Relaxed structures: ScAlAs2

In ScAlAs2 at 4 GPa, every Al atom was replaced by Ga or Tl. Each began in the structure of ScAlAs2, and the atoms and the lattice relaxed at 4 GPa within its symmetry.

ScGaAs2 (P3m1), at 4 GPa, relaxed in PBE (GPAW):
{"group": "P3m1", "cell": {"a": 4.086, "c": 6.902}, "sites": [["As", "1a", 0, 0, 0.8618], ["As", "1c", "2/3", "1/3", 0.3882], ["Ga", "1a", 0, 0, 0.5056], ["Sc", "1c", "2/3", "1/3", 0.0044]]}

ScTlAs2 (P3m1), at 4 GPa, relaxed in PBE (GPAW):
{"group": "P3m1", "cell": {"a": 4.406, "c": 5.963}, "sites": [["As", "1a", 0, 0, 0.9824], ["As", "1c", "2/3", "1/3", 0.3718], ["Sc", "1c", "2/3", "1/3", 0.875], ["Tl", "1a", 0, 0, 0.5307]]}
